Relaxed structures: PtSi

The crystal structure of PtSi was changed from Pnma to zinc blende or CsCl type. The composition was held, and the atoms and the lattice relaxed within each structure's symmetry.

PtSi (F-43m), unstable to distortion according to a learned potential, relaxed in PBEsol:
{"group": "F-43m", "cell": {"a": 5.371}, "sites": [["Pt", "4a", 0, 0, 0], ["Si", "4d", 0.25, 0.25, 0.75]]}
